Relaxed structures: Rh6IrPt

In Rh6IrPt, every Rh atom was replaced by Co, Ni, Zn or Pd. Each began in the structure of Rh6IrPt, and the atoms and the lattice relaxed within its symmetry.

Rh6IrPt (P4/mmm), relaxed in r2SCAN (VASP):
{"group": "P4/mmm", "cell": {"a": 3.827, "c": 7.659}, "sites": [["Ir", "1c", 0.5, 0.5, 0], ["Pt", "1b", 0, 0, 0.5], ["Rh", "1a", 0, 0, 0], ["Rh", "1d", 0.5, 0.5, 0.5], ["Rh", "4i", 0, 0.5, 0.2456]]}

Rh6IrPt (P4/mmm), relaxed in PBEsol (VASP):
{"group": "P4/mmm", "cell": {"a": 3.802, "c": 7.606}, "sites": [["Ir", "1c", 0.5, 0.5, 0], ["Pt", "1b", 0, 0, 0.5], ["Rh", "1a", 0, 0, 0], ["Rh", "1d", 0.5, 0.5, 0.5], ["Rh", "4i", 0, 0.5, 0.2459]]}

Co6IrPt (P4/mmm), spin-polarized, relaxed in PBEsol (VASP):
{"group": "P4/mmm", "cell": {"a": 3.589, "c": 7.144}, "sites": [["Co", "1a", 0, 0, 0], ["Co", "1d", 0.5, 0.5, 0.5], ["Co", "4i", 0, 0.5, 0.2476], ["Ir", "1c", 0.5, 0.5, 0], ["Pt", "1b", 0, 0, 0.5]]}

Ni6IrPt (P4/mmm), spin-polarized, relaxed in PBEsol (VASP):
{"group": "P4/mmm", "cell": {"a": 3.584, "c": 7.152}, "sites": [["Ir", "1c", 0.5, 0.5, 0], ["Ni", "1a", 0, 0, 0], ["Ni", "1d", 0.5, 0.5, 0.5], ["Ni", "4i", 0, 0.5, 0.2465], ["Pt", "1b", 0, 0, 0.5]]}

Zn6IrPt (P4/mmm), relaxed in PBEsol (VASP):
{"group": "P4/mmm", "cell": {"a": 3.689, "c": 8.008}, "sites": [["Ir", "1c", 0.5, 0.5, 0], ["Pt", "1b", 0, 0, 0.5], ["Zn", "1a", 0, 0, 0], ["Zn", "1d", 0.5, 0.5, 0.5], ["Zn", "4i", 0, 0.5, 0.2467]]}

Pd6IrPt (P4/mmm), relaxed in PBEsol (VASP):
{"group": "P4/mmm", "cell": {"a": 3.88, "c": 7.694}, "sites": [["Ir", "1c", 0.5, 0.5, 0], ["Pd", "1a", 0, 0, 0], ["Pd", "1d", 0.5, 0.5, 0.5], ["Pd", "4i", 0, 0.5, 0.2455], ["Pt", "1b", 0, 0, 0.5]]}

Ni6IrPt (P4/mmm), held on the lattice of Rh6IrPt, spin-polarized, relaxed in r2SCAN (VASP):
{"group": "P4/mmm", "cell": {"a": 3.827, "c": 7.659}, "sites": [["Ir", "1c", 0.5, 0.5, 0], ["Ni", "1a", 0, 0, 0], ["Ni", "1d", 0.5, 0.5, 0.5], ["Ni", "4i", 0, 0.5, 0.2432], ["Pt", "1b", 0, 0, 0.5]]}

Ni6IrPt (P4/mmm), held on the lattice of Rh6IrPt, spin-polarized, relaxed in PBEsol (VASP):
{"group": "P4/mmm", "cell": {"a": 3.802, "c": 7.606}, "sites": [["Ir", "1c", 0.5, 0.5, 0], ["Ni", "1a", 0, 0, 0], ["Ni", "1d", 0.5, 0.5, 0.5], ["Ni", "4i", 0, 0.5, 0.244], ["Pt", "1b", 0, 0, 0.5]]}
